Relaxed structures: HfPd4Al3

Biaxial strain was applied to HfPd4Al3 in the (0001) plane. Positive strain is tensile. Indices refer to the conventional cell of the ordered crystal (R-3m). On the cubic axes of the simpler crystal in which Al and Hf aren't told apart, (0001) is of the type {111}. The atoms and the rest of the lattice relaxed, so that the only stress is the imposed one.

HfPd4Al3 (R-3m), relaxed in PBEsol (VASP):
{"group": "R-3m", "cell": {"a": 4.399, "c": 21.604}, "sites": [["Al", "3b", 0, 0, 0.5], ["Al", "6c", 0, 0, 0.2497], ["Hf", "3a", 0, 0, 0], ["Pd", "6c", 0, 0, 0.1275], ["Pd", "6c", 0, 0, 0.3808]]}

HfPd4Al3 (R-3m), -1% biaxial strain in the (0001) plane, relaxed in r2SCAN (VASP):
{"group": "R-3m", "cell": {"a": 4.369, "c": 22.001}, "sites": [["Al", "3b", 0, 0, 0.5], ["Al", "6c", 0, 0, 0.249], ["Hf", "3a", 0, 0, 0], ["Pd", "6c", 0, 0, 0.1273], ["Pd", "6c", 0, 0, 0.3832]]}

HfPd4Al3 (R-3m), -1% biaxial strain in the (0001) plane, relaxed in PBEsol (VASP):
{"group": "R-3m", "cell": {"a": 4.355, "c": 21.883}, "sites": [["Al", "3b", 0, 0, 0.5], ["Al", "6c", 0, 0, 0.2495], ["Hf", "3a", 0, 0, 0], ["Pd", "6c", 0, 0, 0.1273], ["Pd", "6c", 0, 0, 0.383]]}

HfPd4Al3 (R-3m), -2% biaxial strain in the (0001) plane, relaxed in r2SCAN (VASP):
{"group": "R-3m", "cell": {"a": 4.325, "c": 22.319}, "sites": [["Al", "3b", 0, 0, 0.5], ["Al", "6c", 0, 0, 0.2488], ["Hf", "3a", 0, 0, 0], ["Pd", "6c", 0, 0, 0.1273], ["Pd", "6c", 0, 0, 0.3855]]}

HfPd4Al3 (R-3m), -2% biaxial strain in the (0001) plane, relaxed in PBEsol (VASP):
{"group": "R-3m", "cell": {"a": 4.311, "c": 22.208}, "sites": [["Al", "3b", 0, 0, 0.5], ["Al", "6c", 0, 0, 0.2494], ["Hf", "3a", 0, 0, 0], ["Pd", "6c", 0, 0, 0.1273], ["Pd", "6c", 0, 0, 0.3854]]}

HfPd4Al3 (R-3m), -3% biaxial strain in the (0001) plane, relaxed in r2SCAN (VASP):
{"group": "R-3m", "cell": {"a": 4.281, "c": 22.817}, "sites": [["Al", "3b", 0, 0, 0.5], ["Al", "6c", 0, 0, 0.2486], ["Hf", "3a", 0, 0, 0], ["Pd", "6c", 0, 0, 0.1283], ["Pd", "6c", 0, 0, 0.3893]]}

HfPd4Al3 (R-3m), -3% biaxial strain in the (0001) plane, relaxed in PBEsol (VASP):
{"group": "R-3m", "cell": {"a": 4.267, "c": 22.655}, "sites": [["Al", "3b", 0, 0, 0.5], ["Al", "6c", 0, 0, 0.2492], ["Hf", "3a", 0, 0, 0], ["Pd", "6c", 0, 0, 0.1279], ["Pd", "6c", 0, 0, 0.3885]]}

HfPd4Al3 (R-3m), -3% biaxial strain in the (0001) plane, other dimensions held, relaxed in r2SCAN (VASP):
{"group": "R-3m", "cell": {"a": 4.281, "c": 21.728}, "sites": [["Al", "3b", 0, 0, 0.5], ["Al", "6c", 0, 0, 0.2488], ["Hf", "3a", 0, 0, 0], ["Pd", "6c", 0, 0, 0.1275], ["Pd", "6c", 0, 0, 0.3833]]}

HfPd4Al3 (R-3m), -3% biaxial strain in the (0001) plane, other dimensions held, relaxed in PBEsol (VASP):
{"group": "R-3m", "cell": {"a": 4.267, "c": 21.604}, "sites": [["Al", "3b", 0, 0, 0.5], ["Al", "6c", 0, 0, 0.2493], ["Hf", "3a", 0, 0, 0], ["Pd", "6c", 0, 0, 0.1276], ["Pd", "6c", 0, 0, 0.3832]]}
